Relaxed structures: LiO

In LiO, one Li atom in 24 was replaced by Na or Mg. All runs used one cell of 48 atoms, in which the atoms and the lattice relaxed.

LiO (C2/m), relaxed in r2SCAN+rVV10:
{"group": "C2/m", "cell": {"a": 5.605, "b": 3.462, "c": 3.874, "beta": 112.53}, "sites": [["Li", "4i", 0.2168, 0, 0.2504], ["O", "4i", 0.1137, 0, 0.6844]]}

Na substituting for Li in LiO (C2/m), 1 in 24, relaxed in HSE06:
48
Lattice="-2.6572 0 -7.2163 4.3442 -5.2696 -3.6008 -4.3442 -5.2696 3.6008" pbc="T T T"
O 0.518 -5.27 -9.624
O 1.242 -5.27 -8.328
Li -0.699 -5.27 -8.107
Li -1.838 -6.942 -6.307
Li 1.022 -5.27 -6.308
Li -1.838 -3.597 -6.307
O -0.838 -8.505 -6.054
O -3.788 -7.042 -6.06
O -3.788 -3.497 -6.06
O -0.838 -2.034 -6.054
O -0.955 -5.27 -6.041
O -3.078 -6.998 -4.764
O -0.224 -5.27 -4.757
O -3.078 -3.541 -4.764
O -0.213 -8.807 -4.747
O -0.213 -1.732 -4.747
Li -5.034 -7.075 -4.553
Li -5.034 -3.464 -4.553
Li -2.203 -8.744 -4.506
Li 0.624 -7.037 -4.536
Li -2.187 -5.27 -4.489
Li 3.493 -5.27 -4.513
Li 0.624 -3.502 -4.536
Li -2.203 -1.795 -4.506
Li -0.469 -8.778 -2.704
Li -3.283 -7.061 -2.703
Li 2.341 -7.002 -2.703
Na -5.89 -5.27 -2.672
Li -0.46 -5.27 -2.699
Li -3.283 -3.478 -2.703
Li 2.341 -3.537 -2.703
Li -0.469 -1.761 -2.704
O -2.461 -5.27 -2.462
O -2.434 -8.791 -2.44
O 0.375 -7.023 -2.45
O 0.375 -3.516 -2.45
O -2.434 -1.749 -2.44
O 1.087 -7.016 -1.15
O -1.72 -5.27 -1.178
O 1.087 -3.524 -1.15
O -1.706 -8.791 -1.15
O -1.706 -1.748 -1.15
Li -0.871 -7.037 -0.915
Li -3.645 -5.27 -0.88
Li -0.871 -3.502 -0.915
Li -1.955 -5.27 0.904
O -3.965 -5.27 1.086
O -3.225 -5.27 2.359

Na substituting for Li in LiO (C2/m), 1 in 24, relaxed in PBEsol:
48
Lattice="-2.6159 0 -7.1874 4.3412 -5.3031 -3.61 -4.3412 -5.3031 3.61" pbc="T T T"
O 0.554 -5.303 -9.619
O 1.29 -5.303 -8.304
Li -0.654 -5.303 -8.084
Li -1.814 -6.979 -6.287
Li 1.05 -5.303 -6.291
Li -1.814 -3.627 -6.287
O -0.821 -8.548 -6.045
O -3.765 -7.089 -6.042
O -0.933 -5.303 -6.035
O -3.765 -3.517 -6.042
O -0.821 -2.058 -6.045
O -0.182 -8.871 -4.727
O -3.038 -7.035 -4.727
O -0.19 -5.303 -4.731
O -3.038 -3.571 -4.727
O -0.182 -1.735 -4.727
Li -2.18 -8.797 -4.493
Li -5.003 -7.119 -4.52
Li 0.633 -7.087 -4.533
Li -2.155 -5.303 -4.469
Li 3.506 -5.303 -4.502
Li -5.003 -3.487 -4.52
Li 0.633 -3.519 -4.533
Li -2.18 -1.809 -4.493
Li -0.458 -8.836 -2.693
Li -3.257 -7.106 -2.685
Li 2.341 -7.045 -2.708
Li -0.442 -5.303 -2.689
Li 2.341 -3.561 -2.708
Li -3.257 -3.5 -2.685
Li -0.458 -1.77 -2.693
Na -5.82 -5.303 -2.623
O 0.372 -7.071 -2.452
O -2.452 -5.303 -2.461
O 0.372 -3.535 -2.452
O -2.426 -8.845 -2.433
O -2.426 -1.761 -2.433
O -1.696 -5.303 -1.16
O -1.683 -8.849 -1.127
O 1.1 -7.053 -1.138
O 1.1 -3.553 -1.138
O -1.683 -1.758 -1.127
Li -0.869 -7.082 -0.913
Li -3.618 -5.303 -0.862
Li -0.869 -3.524 -0.913
Li -1.948 -5.303 0.914
O -3.965 -5.303 1.089
O -3.212 -5.303 2.375

Na substituting for Li in LiO (C2/m), 1 in 24, relaxed in r2SCAN:
48
Lattice="-2.6273 0 -7.1961 4.3228 -5.2901 -3.6008 -4.3228 -5.2901 3.6008" pbc="T T T"
O 0.539 -5.29 -9.627
O 1.268 -5.29 -8.299
Li -0.668 -5.29 -8.089
Li -1.829 -6.959 -6.296
Li 1.034 -5.29 -6.288
Li -1.829 -3.621 -6.296
O -0.831 -8.519 -6.055
O -3.77 -7.072 -6.057
O -3.77 -3.508 -6.057
O -0.831 -2.061 -6.055
O -0.943 -5.29 -6.045
O -0.199 -8.857 -4.729
O -3.047 -7.016 -4.732
O -0.205 -5.29 -4.731
O -3.047 -3.564 -4.732
O -0.199 -1.723 -4.729
Li -2.187 -8.774 -4.501
Li -5.004 -7.103 -4.532
Li 0.618 -7.073 -4.537
Li -2.159 -5.29 -4.476
Li 3.494 -5.29 -4.485
Li -5.004 -3.477 -4.532
Li 0.618 -3.507 -4.537
Li -2.187 -1.806 -4.501
Li -0.465 -8.817 -2.695
Li -3.256 -7.088 -2.696
Li 2.327 -7.027 -2.706
Li -0.448 -5.29 -2.691
Li 2.327 -3.553 -2.706
Li -3.256 -3.492 -2.696
Li -0.465 -1.763 -2.695
Na -5.797 -5.29 -2.624
O 0.367 -7.054 -2.458
O -2.449 -5.29 -2.472
O 0.367 -3.526 -2.458
O -2.423 -8.823 -2.445
O -2.423 -1.757 -2.445
O -1.697 -5.29 -1.159
O -1.686 -8.827 -1.127
O 1.09 -7.034 -1.133
O 1.09 -3.546 -1.133
O -1.686 -1.753 -1.127
Li -0.869 -7.065 -0.916
Li -3.607 -5.29 -0.869
Li -0.869 -3.515 -0.916
Li -1.942 -5.29 0.914
O -3.945 -5.29 1.081
O -3.2 -5.29 2.383

Na substituting for Li in LiO (C2/m), 1 in 24, relaxed in r2SCAN+rVV10:
48
Lattice="-2.6053 0 -7.1708 4.3063 -5.2718 -3.5953 -4.3063 -5.2718 3.5953" pbc="T T T"
O 0.553 -5.272 -9.603
O 1.278 -5.272 -8.272
Li -0.65 -5.272 -8.064
Li -1.819 -6.932 -6.277
Li 1.038 -5.272 -6.268
Li -1.819 -3.612 -6.277
O -0.818 -8.48 -6.039
O -3.749 -7.048 -6.037
O -0.931 -5.272 -6.03
O -3.749 -3.495 -6.037
O -0.818 -2.064 -6.039
O -0.193 -8.833 -4.713
O -3.027 -6.99 -4.711
O -0.196 -5.272 -4.715
O -3.027 -3.554 -4.711
O -0.193 -1.711 -4.713
Li -2.172 -8.742 -4.487
Li -4.977 -7.079 -4.511
Li 0.619 -7.051 -4.526
Li -2.141 -5.272 -4.46
Li 3.49 -5.272 -4.465
Li -4.977 -3.465 -4.511
Li 0.619 -3.492 -4.526
Li -2.172 -1.801 -4.487
Li -0.462 -8.789 -2.685
Li -3.235 -7.064 -2.686
Li 2.316 -7.002 -2.703
Li -0.443 -5.272 -2.684
Li -3.235 -3.48 -2.686
Li 2.316 -3.541 -2.703
Li -0.462 -1.755 -2.685
Na -5.746 -5.272 -2.596
O 0.366 -7.031 -2.455
O -2.435 -5.272 -2.465
O 0.366 -3.513 -2.455
O -2.408 -8.792 -2.436
O -2.408 -1.751 -2.436
O -1.685 -5.272 -1.152
O -1.676 -8.797 -1.118
O 1.087 -7.007 -1.129
O 1.087 -3.536 -1.129
O -1.676 -1.746 -1.118
Li -0.864 -7.041 -0.914
Li -3.583 -5.272 -0.86
Li -0.864 -3.503 -0.914
Li -1.937 -5.272 0.917
O -3.925 -5.272 1.083
O -3.186 -5.272 2.387

Mg substituting for Li in LiO (C2/m), 1 in 24, spin-polarized, relaxed in HSE06:
48
Lattice="-2.7097 0 -7.3261 4.3068 -5.2205 -3.6109 -4.3068 -5.2205 3.6109" pbc="T T T"
Li -0.54 -5.22 -8.386
O 1.439 -5.22 -8.221
Li -1.823 -6.938 -6.417
Li 0.982 -5.22 -6.403
Li -1.823 -3.502 -6.417
O -3.779 -6.953 -6.168
O -3.779 -3.488 -6.168
O -0.975 -8.729 -6.148
O -0.941 -5.22 -6.113
O -0.975 -1.712 -6.148
O -3.07 -6.944 -4.865
O -3.07 -3.497 -4.865
O -0.282 -8.712 -4.839
O -0.237 -5.22 -4.805
O -0.282 -1.729 -4.839
Li -4.997 -7.012 -4.667
Li -4.997 -3.429 -4.667
Li 0.596 -6.968 -4.567
Li -2.187 -5.22 -4.6
Li 3.13 -5.22 -4.641
Li 0.596 -3.473 -4.567
Li -2.222 -8.665 -4.461
Li -2.222 -1.776 -4.461
Li 2.322 -6.95 -2.777
Mg -6.344 -5.22 -2.789
O 3.041 -5.22 -2.786
Li 2.322 -3.491 -2.777
Li -0.496 -8.682 -2.662
Li -3.313 -6.932 -2.745
Li -0.461 -5.22 -2.729
Li -3.313 -3.509 -2.745
Li -0.496 -1.759 -2.662
O -2.474 -8.647 -2.494
O 0.376 -6.974 -2.464
O -2.445 -5.22 -2.478
O 0.376 -3.467 -2.464
O -2.474 -1.794 -2.494
O -1.769 -8.591 -1.203
O 1.12 -6.948 -1.18
O -1.753 -5.22 -1.169
O 1.12 -3.493 -1.18
O -1.769 -1.85 -1.203
Li -0.837 -6.917 -0.918
Li -3.697 -5.22 -0.927
Li -0.837 -3.524 -0.918
Li -1.953 -5.22 0.93
O -3.966 -5.22 1.267
O -3.145 -5.22 2.5

Mg substituting for Li in LiO (C2/m), 1 in 24, spin-polarized, relaxed in PBEsol:
48
Lattice="-2.668 0 -7.2972 4.3007 -5.2563 -3.6189 -4.3007 -5.2563 3.6189" pbc="T T T"
Li -0.49 -5.256 -8.355
O 1.483 -5.256 -8.184
Li -1.786 -6.987 -6.392
Li 1.005 -5.256 -6.385
Li -1.786 -3.525 -6.392
O -0.96 -8.786 -6.138
O -3.75 -7.002 -6.147
O -0.924 -5.256 -6.107
O -3.75 -3.511 -6.147
O -0.96 -1.726 -6.138
O -0.246 -8.765 -4.814
O -3.025 -6.991 -4.828
O -0.205 -5.256 -4.783
O -3.025 -3.521 -4.828
O -0.246 -1.748 -4.814
Li 3.124 -5.256 -4.668
Li -4.963 -7.056 -4.63
Li 0.61 -7.013 -4.55
Li -2.16 -5.256 -4.574
Li -4.963 -3.456 -4.63
Li 0.61 -3.5 -4.55
Li -2.196 -8.729 -4.447
Li -2.196 -1.784 -4.447
Li 2.325 -7 -2.776
Mg -6.322 -5.256 -2.752
O 3.003 -5.256 -2.815
Li 2.325 -3.513 -2.776
Li -0.478 -8.744 -2.669
Li -3.285 -6.98 -2.727
Li -0.439 -5.256 -2.716
Li -3.285 -3.532 -2.727
Li -0.478 -1.769 -2.669
O -2.461 -8.712 -2.483
O 0.373 -7.023 -2.47
O -2.435 -5.256 -2.475
O 0.373 -3.49 -2.47
O -2.461 -1.8 -2.483
O -1.74 -8.647 -1.181
O 1.132 -6.992 -1.172
O -1.727 -5.256 -1.151
O 1.132 -3.521 -1.172
O -1.74 -1.865 -1.181
Li -0.826 -6.963 -0.91
Li -3.683 -5.256 -0.907
Li -0.826 -3.55 -0.91
Li -1.947 -5.256 0.931
O -3.963 -5.256 1.258
O -3.133 -5.256 2.511

Mg substituting for Li in LiO (C2/m), 1 in 24, spin-polarized, relaxed in r2SCAN:
48
Lattice="-2.6875 0 -7.3142 4.2892 -5.2346 -3.6116 -4.2892 -5.2346 3.6116" pbc="T T T"
Li -0.52 -5.235 -8.362
O 1.453 -5.235 -8.198
Li -1.81 -6.958 -6.406
Li 0.987 -5.235 -6.389
Li -1.81 -3.511 -6.406
O -0.973 -8.751 -6.152
O -3.762 -6.973 -6.168
O -3.762 -3.497 -6.168
O -0.973 -1.718 -6.152
O -0.936 -5.235 -6.123
O -0.264 -8.731 -4.817
O -3.043 -6.961 -4.838
O -0.222 -5.235 -4.787
O -3.043 -3.508 -4.838
O -0.264 -1.738 -4.817
Li -4.97 -7.028 -4.652
Li 3.126 -5.235 -4.655
Li -4.97 -3.442 -4.652
Li 0.604 -6.985 -4.558
Li -2.167 -5.235 -4.586
Li 0.604 -3.484 -4.558
Li -2.202 -8.689 -4.457
Li -2.202 -1.781 -4.457
Li 2.309 -6.97 -2.774
Mg -6.321 -5.235 -2.773
O 3.008 -5.235 -2.799
Li 2.309 -3.499 -2.774
Li -0.494 -8.705 -2.672
Li -3.295 -6.954 -2.74
Li -0.455 -5.235 -2.723
Li -3.295 -3.515 -2.74
Li -0.494 -1.764 -2.672
O -2.461 -8.677 -2.498
O 0.37 -6.993 -2.477
O -2.437 -5.235 -2.489
O 0.37 -3.476 -2.477
O -2.461 -1.793 -2.498
O -1.746 -8.611 -1.183
O 1.122 -6.964 -1.166
O -1.734 -5.235 -1.154
O 1.122 -3.505 -1.166
O -1.746 -1.858 -1.183
Li -0.825 -6.935 -0.915
Li -3.675 -5.235 -0.918
Li -0.825 -3.534 -0.915
Li -1.95 -5.235 0.926
O -3.953 -5.235 1.239
O -3.134 -5.235 2.509

Mg substituting for Li in LiO (C2/m), 1 in 24, spin-polarized, relaxed in r2SCAN+rVV10:
48
Lattice="-2.6687 0 -7.2854 4.2728 -5.2189 -3.6024 -4.2728 -5.2189 3.6024" pbc="T T T"
Li -0.513 -5.219 -8.327
O 1.454 -5.219 -8.169
Li -1.794 -6.937 -6.383
Li 0.99 -5.219 -6.365
Li -1.794 -3.501 -6.383
O -0.963 -8.723 -6.132
O -3.741 -6.952 -6.145
O -0.927 -5.219 -6.104
O -3.741 -3.486 -6.145
O -0.963 -1.715 -6.132
O -0.257 -8.704 -4.796
O -3.023 -6.94 -4.814
O -0.215 -5.219 -4.767
O -3.023 -3.498 -4.814
O -0.257 -1.734 -4.796
Li -4.946 -7.005 -4.628
Li -2.153 -5.219 -4.564
Li 3.112 -5.219 -4.644
Li -4.946 -3.432 -4.628
Li 0.606 -6.964 -4.537
Li 0.606 -3.474 -4.537
Li -2.19 -8.662 -4.44
Li -2.19 -1.776 -4.44
Li 2.303 -6.952 -2.765
Mg -6.29 -5.219 -2.76
O 2.99 -5.219 -2.792
Li 2.303 -3.486 -2.765
Li -0.49 -8.679 -2.667
Li -3.276 -6.934 -2.73
Li -0.448 -5.219 -2.714
Li -3.276 -3.504 -2.73
Li -0.49 -1.759 -2.667
O -2.449 -8.653 -2.488
O 0.37 -6.972 -2.471
O -2.424 -5.219 -2.482
O 0.37 -3.465 -2.471
O -2.449 -1.784 -2.488
O -1.734 -8.582 -1.173
O 1.119 -6.943 -1.159
O 1.119 -3.495 -1.159
O -1.734 -1.855 -1.173
O -1.723 -5.219 -1.145
Li -0.82 -6.913 -0.908
Li -3.659 -5.219 -0.907
Li -0.82 -3.525 -0.908
Li -1.943 -5.219 0.919
O -3.939 -5.219 1.229
O -3.126 -5.219 2.501
